Relaxed structures: Ga2TeSe

In a sheet of Ga2TeSe, a fraction x of the Se atoms was replaced by S. Every composition used one cell of 12 atoms with 3 of these sites, and the atoms and the in-plane lattice relaxed.

A sheet of Ga2TeSe, relaxed in PBE (GPAW):
12
Lattice="0 6.8936 0 -5.97 -3.4468 0 0 0 17.9056" pbc="T T F"
Te -3.98 -2.298 6.489
Te -1.99 1.149 6.489
Te 0 4.596 6.489
Ga -3.98 0 7.83
Ga 0 0 7.83
Ga -1.99 3.447 7.83
Ga -3.98 0 10.305
Ga 0 0 10.305
Ga -1.99 3.447 10.305
Se -3.98 -2.298 11.411
Se -1.99 1.149 11.411
Se 0 4.596 11.411

A sheet of Ga6Te3Se2S, relaxed in PBE (GPAW):
12
Lattice="0 6.8449 0 -5.9279 -3.4225 0 0 0 17.8796" pbc="T T F"
Te -3.952 -2.282 6.45
Te -1.976 1.141 6.495
Te 0 4.563 6.495
Ga -5.913 -3.414 7.833
Ga -3.952 -0.017 7.833
Ga -1.991 3.431 7.833
Ga -5.884 -3.397 10.308
Ga -3.952 -0.05 10.308
Ga -2.02 3.448 10.308
S -3.952 -2.282 11.283
Se -1.976 1.141 11.413
Se 0 4.563 11.413

A sheet of Ga6Te3Se2S, relaxed in PBE+D3 (CP2K):
12
Lattice="0 6.8264 0 -5.9119 -3.4132 0 0 0 17.8796" pbc="T T F"
Te -3.941 -2.275 6.482
Te -1.971 1.138 6.507
Te 0 4.551 6.507
Ga -5.909 -3.411 7.853
Ga -3.941 -0.004 7.853
Ga -1.974 3.415 7.853
Ga -5.858 -3.382 10.291
Ga -3.941 -0.062 10.291
Ga -2.024 3.444 10.291
S -3.941 -2.275 11.261
Se -1.971 1.138 11.393
Se 0 4.551 11.393

A sheet of Ga6Te3SeS2, relaxed in PBE (GPAW):
12
Lattice="0 6.7975 0 -5.8868 -3.3988 0 0 0 17.8405" pbc="T T F"
Te -3.925 -2.266 6.447
Te -1.962 1.133 6.447
Te 0 4.532 6.492
Ga -3.909 -0.009 7.828
Ga 0 0.018 7.828
Ga -1.977 3.39 7.828
Ga -3.882 -0.024 10.303
Ga 0 0.049 10.303
Ga -2.004 3.374 10.303
S -3.925 -2.266 11.274
S -1.962 1.133 11.274
Se 0 4.532 11.408

A sheet of Ga2TeS, relaxed in PBE+D3 (CP2K):
12
Lattice="0 6.729 0 -5.8275 -3.3645 0 0 0 17.8015" pbc="T T F"
Te -3.885 -2.243 6.455
Te -1.943 1.122 6.455
Te 0 4.486 6.455
Ga -3.885 0 7.833
Ga 0 0 7.833
Ga -1.943 3.365 7.833
Ga -3.885 0 10.291
Ga 0 0 10.291
Ga -1.943 3.365 10.291
S -3.885 -2.243 11.251
S -1.943 1.122 11.251
S 0 4.486 11.251
